Relaxed structures: Ag2CuAl6

In Ag2CuAl6, every Ag atom was replaced by Ni or Ru. Each began in the structure of Ag2CuAl6, and the atoms and the lattice relaxed within its symmetry.

Ag2CuAl6 (Immm), relaxed in PBEsol:
{"group": "Immm", "cell": {"a": 4.144, "b": 6.023, "c": 12.535}, "sites": [["Ag", "4i", 0, 0, 0.3352], ["Al", "4h", 0, 0.2677, 0.5], ["Al", "8l", 0, 0.239, 0.161], ["Cu", "2a", 0, 0, 0]]}

Ag2CuAl6 (Immm), relaxed in r2SCAN+rVV10:
{"group": "Immm", "cell": {"a": 4.144, "b": 6.028, "c": 12.534}, "sites": [["Ag", "4i", 0, 0, 0.3352], ["Al", "4h", 0, 0.2681, 0.5], ["Al", "8l", 0, 0.2387, 0.1609], ["Cu", "2a", 0, 0, 0]]}

Ag2CuAl6 (Immm), relaxed in HSE06:
{"group": "Immm", "cell": {"a": 4.164, "b": 6.066, "c": 12.598}, "sites": [["Ag", "4i", 0, 0, 0.3355], ["Al", "4h", 0, 0.2685, 0.5], ["Al", "8l", 0, 0.2384, 0.1612], ["Cu", "2a", 0, 0, 0]]}

Ni2CuAl6 (Immm), relaxed in PBEsol:
{"group": "Immm", "cell": {"a": 3.998, "b": 5.67, "c": 12.026}, "sites": [["Al", "4h", 0, 0.2416, 0.5], ["Al", "8l", 0, 0.2539, 0.1698], ["Cu", "2a", 0, 0, 0], ["Ni", "4i", 0, 0, 0.3333]]}

Ni2CuAl6 (Immm), relaxed in r2SCAN+rVV10:
{"group": "Immm", "cell": {"a": 3.996, "b": 5.669, "c": 12.019}, "sites": [["Al", "4h", 0, 0.2414, 0.5], ["Al", "8l", 0, 0.2541, 0.1699], ["Cu", "2a", 0, 0, 0], ["Ni", "4i", 0, 0, 0.3333]]}

Ni2CuAl6 (Immm), relaxed in HSE06:
{"group": "Immm", "cell": {"a": 4.001, "b": 5.692, "c": 12.081}, "sites": [["Al", "4h", 0, 0.2395, 0.5], ["Al", "8l", 0, 0.2541, 0.1705], ["Cu", "2a", 0, 0, 0], ["Ni", "4i", 0, 0, 0.3333]]}

Ru2CuAl6 (Immm), relaxed in PBEsol:
{"group": "Immm", "cell": {"a": 4.107, "b": 5.813, "c": 12.326}, "sites": [["Al", "4h", 0, 0.2535, 0.5], ["Al", "8l", 0, 0.2516, 0.1705], ["Cu", "2a", 0, 0, 0], ["Ru", "4i", 0, 0, 0.337]]}

Ru2CuAl6 (Immm), relaxed in r2SCAN+rVV10:
{"group": "Immm", "cell": {"a": 4.111, "b": 5.852, "c": 12.233}, "sites": [["Al", "4h", 0, 0.2621, 0.5], ["Al", "8l", 0, 0.2517, 0.1734], ["Cu", "2a", 0, 0, 0], ["Ru", "4i", 0, 0, 0.3415]]}

Ru2CuAl6 (Immm), relaxed in HSE06:
{"group": "Immm", "cell": {"a": 4.128, "b": 5.875, "c": 12.229}, "sites": [["Al", "4h", 0, 0.2659, 0.5], ["Al", "8l", 0, 0.255, 0.1782], ["Cu", "2a", 0, 0, 0], ["Ru", "4i", 0, 0, 0.3459]]}

Ru2CuAl6 (Immm), held on the lattice of Ag2CuAl6, relaxed in r2SCAN:
{"group": "Immm", "cell": {"a": 4.152, "b": 6.044, "c": 12.562}, "sites": [["Al", "4h", 0, 0.2559, 0.5], ["Al", "8l", 0, 0.2534, 0.1757], ["Cu", "2a", 0, 0, 0], ["Ru", "4i", 0, 0, 0.3412]]}

Ru2CuAl6 (Immm), held on the lattice of Ag2CuAl6, relaxed in PBEsol:
{"group": "Immm", "cell": {"a": 4.144, "b": 6.023, "c": 12.536}, "sites": [["Al", "4h", 0, 0.2517, 0.5], ["Al", "8l", 0, 0.2533, 0.1737], ["Cu", "2a", 0, 0, 0], ["Ru", "4i", 0, 0, 0.3389]]}

Ru2CuAl6 (Immm), held on the lattice of Ag2CuAl6, relaxed in r2SCAN+rVV10:
{"group": "Immm", "cell": {"a": 4.143, "b": 6.029, "c": 12.533}, "sites": [["Al", "4h", 0, 0.2566, 0.5], ["Al", "8l", 0, 0.2529, 0.1753], ["Cu", "2a", 0, 0, 0], ["Ru", "4i", 0, 0, 0.3413]]}

Ru2CuAl6 (Immm), held on the lattice of Ag2CuAl6, relaxed in HSE06:
{"group": "Immm", "cell": {"a": 4.162, "b": 6.069, "c": 12.596}, "sites": [["Al", "4h", 0, 0.2537, 0.5], ["Al", "8l", 0, 0.2582, 0.1797], ["Cu", "2a", 0, 0, 0], ["Ru", "4i", 0, 0, 0.3432]]}
